Relaxed structures: Ga3ScAl2N6

Films of Ga3ScAl2N6 with (10-10) faces were cut to different thicknesses. Each has the bulk's composition, and bare surfaces. Indices refer to the conventional cell of the ordered crystal (P31m). On the hexagonal axes of the simpler crystal in which Sc and Al aren't told apart, (10-10) is of the type {11-20}. The in-plane lattice was held at the bulk's, and all atoms relaxed.

The (10-10) surface of Ga3ScAl2N6 (P31m), 4.9 Å film, relaxed in PBE (VASP):
12
Lattice="5.6304 0 0 0 5.1568 0 0 0 16.5314" pbc="T T F"
N 1.832 3.244 6.54
N 5.594 0.74 6.644
Al 0.206 2.515 6.829
Ga 1.637 5.066 6.785
Ga 4.705 0.063 8.266
N 2.807 0.538 8.266
Sc 2.865 2.672 8.266
N 4.867 3.249 8.266
Al 0.206 2.515 9.703
Ga 1.637 5.066 9.746
N 5.594 0.74 9.888
N 1.832 3.244 9.991

The (10-10) surface of Ga3ScAl2N6 (P31m), 9.8 Å film, relaxed in PBE (VASP):
24
Lattice="5.6304 0 0 0 5.1568 0 0 0 21.4075" pbc="T T F"
N 1.819 3.234 6.54
N 5.616 0.728 6.67
Ga 1.65 5.053 6.829
Al 0.204 2.501 6.861
Ga 4.717 0.032 8.234
Sc 2.848 2.656 8.221
N 2.815 0.526 8.266
N 4.856 3.224 8.261
N 5.616 0.705 9.895
Al 0.005 2.618 9.91
Ga 1.836 0.015 9.95
N 1.801 3.202 10.017
N 4.616 3.202 11.391
Ga 4.651 0.015 11.457
N 2.8 0.705 11.512
Al 2.82 2.618 11.497
N 0 0.526 13.141
N 2.041 3.224 13.146
Ga 1.902 0.032 13.174
Sc 0.033 2.656 13.187
Al 3.019 2.501 14.547
Ga 4.465 5.053 14.579
N 2.8 0.728 14.738
N 4.635 3.234 14.867

The (10-10) surface of Ga3ScAl2N6 (P31m), 14.6 Å film, relaxed in PBE (VASP):
36
Lattice="5.6304 0 0 0 5.1568 0 0 0 26.2835" pbc="T T F"
N 1.823 3.23 6.54
N 5.619 0.723 6.67
Ga 1.653 5.048 6.832
Al 0.207 2.497 6.856
Ga 4.721 0.028 8.237
Sc 2.85 2.652 8.222
N 2.818 0.521 8.272
N 4.858 3.22 8.254
N 5.618 0.7 9.897
Al 0.006 2.613 9.899
Ga 1.838 0.008 9.952
N 1.801 3.195 10.016
N 4.608 3.2 11.373
Ga 4.661 0.016 11.474
N 2.809 0.7 11.519
Al 2.811 2.613 11.508
Ga 1.918 0.013 13.142
N 5.624 0.524 13.142
Sc 5.626 2.666 13.142
N 2.036 3.197 13.142
Ga 4.661 0.016 14.809
N 2.809 0.7 14.764
Al 2.811 2.613 14.775
N 4.608 3.2 14.91
Ga 1.838 0.008 16.331
N 1.801 3.195 16.267
N 5.618 0.7 16.386
Al 0.006 2.613 16.385
Ga 4.721 0.028 18.047
N 2.818 0.521 18.012
N 4.858 3.22 18.029
Sc 2.85 2.652 18.062
Al 0.207 2.497 19.428
Ga 1.653 5.048 19.452
N 5.619 0.723 19.613
N 1.823 3.23 19.744
